Computed properties of In4Ga2AlP7 (C2)

In4Ga2AlP7 was modelled from In4Ga2AlSb7 (C2; itself made from InSb by substitution) by replacing Sb by P.

The geometry is from r2SCAN (VASP, 520 eV cutoff) under symmetry constraints. Single-point runs followed with the hybrid HSE06 (VASP). Values from PBEsol (VASP) and the machine-learned potential SevenNet-l3i5 follow a separate relaxation.

Computing times, on virtual CPUs of a shared AMD EPYC server
Method | k-points | One run
r2SCAN (VASP) | 4×4×3 | 3.7 min on 6 CPUs
PBEsol (VASP) | 4×4×3 | 4.1 min on 2 CPUs
rMS-RPBEl (VASP) | 4×4×3 | 8.3 min on 2 CPUs
r2SCANh (VASP) | 2×2×2 | 5.9 min on 6 CPUs
HSE06 (VASP) | 2×2×2 | 5.3 min on 6 CPUs
SevenNet-l3i5 | n/a | under 1 s on 1 CPU
One run is the wall time to compute the 14-atom cell from scratch, at fixed geometry with those k-points, plus any analysis of its bands, orbitals and charges, which differs between methods.

The formation energy's elemental references include orthorhombic P.

The crystal is monoclinic (C2). Its primitive cell in extended XYZ format, in Å:
14
Lattice="6.394 -2.8546 0.0121 6.394 2.8546 0.0121 -1.2618 0 8.904" pbc="T T T"
Al 5.763 -1.22 4.464
Ga 4.53 1.638 6.975
Ga 6.996 1.638 1.954
In 8.307 1.63 5.717
In 4.521 -1.224 0.619
In 7.005 -1.224 8.309
In 3.219 1.63 3.211
P 11.622 0.228 2.634
P -0.096 0.228 6.294
P 2.469 0.097 1.328
P 3.971 0.183 5.169
P 6.394 0.397 0.012
P 7.555 0.183 3.759
P 9.057 0.097 7.6

Al has 4 P at 2.38 Å; In has 4 P at 2.54 to 2.55 Å; Ga has 4 P at 2.36 to 2.39 Å.

Property | r2SCAN | HSE06 | PBEsol | SevenNet-l3i5
Band gap (eV) | 1.71 | 2.09 | 1.20 | n/a
Formation energy (eV/atom) | −0.454 | n/a | −0.304 | −0.341
Volume per atom (Å³) | 23.22 | n/a | 22.99 | 23.94
Harmonic-mean electron mass (m_e) | 0.116 | n/a | 0.091 | n/a
Harmonic-mean hole mass (m_e) | 0.23 | n/a | 0.21 | n/a

In r2SCAN the gap is direct; the valence edge is mainly P p; the conduction edge is mainly P s and In s.